PbZn4S3Se2 (Imm2)

This crystal was modelled from PbCd4S3Se2 (Imm2; itself made from CdS by substitution) by replacing Cd by Zn.

How was it computed?
We optimised the atoms and lattice with plane-wave HSE06 in our DFT code, keeping the symmetry. For comparison we relaxed it with r2SCAN (our DFT code) and the machine-learned potential PET-MAD-S 1.6.

Computing times, on virtual CPUs of a shared AMD EPYC server
Method | k-points | One run
HSE06 (our DFT code) | 6×6×6 | 77 s on 8 CPUs
r2SCAN (our DFT code) | 6×6×6 | 1.8 min on 1 CPU
OFR2 (VASP) | 6×6×6 | not given
r2SCAN+rVV10 (our DFT code) | 6×6×6 | 58 s on 1 CPU
Hartree-Fock (VASP) | 3×3×3 | not given
PET-MAD-S 1.6 | n/a | under 1 s on 1 CPU
One run is the wall time to compute the 10-atom cell from scratch, at fixed geometry with those k-points, plus any analysis of its bands, orbitals and charges, which differs between methods.

A machine-learned potential finds that this structure, once disturbed, distorts and gains at least 34 meV per atom. Spin-orbit coupling is left out of the properties listed below, though the crystal holds Pb. The formation energy's elemental references include the S8 molecule.

Where are the atoms?
The crystal is orthorhombic (Imm2). Its primitive cell in extended XYZ format, in Å:
10
Lattice="0 -4.0236 0 -3.9785 0 0 1.9893 -2.0118 -14.8562" pbc="T T T"
S -1.989 -4.024 -10.455
S -1.989 -4.024 -5.015
S 0 -2.012 -13.028
Se 0 -2.012 -7.732
Se 0 -2.012 -0.896
Zn -1.989 -2.012 -14.323
Zn 0 -4.024 -11.749
Zn -1.989 -2.012 -9.172
Zn 0 -4.024 -6.307
Pb -1.989 -2.012 -3.032

What does the calculation predict?
Property | HSE06 | r2SCAN | PET-MAD-S 1.6
Band gap (eV) | 1.82 | 1.33 | n/a
Formation energy (eV/atom) | −0.765 | −0.785 | −0.805
Volume per atom (Å³) | 23.78 | 23.37 | 23.40
Harmonic-mean hole mass (m_e) | 0.94 | n/a | n/a

In HSE06 the gap is indirect. Hartree-Fock typically makes a semiconductor's gap 5.9 eV too wide. Hartree-Fock in the program VASP disagrees on the band gap, giving 6.72 eV. r2SCAN+rVV10 in our DFT code disagrees on the harmonic-mean hole mass, giving 0.40 m_e.

What is known of its stability?
At 0 K, PET-MAD-S 1.6 finds a vibration that is very soft or unstable.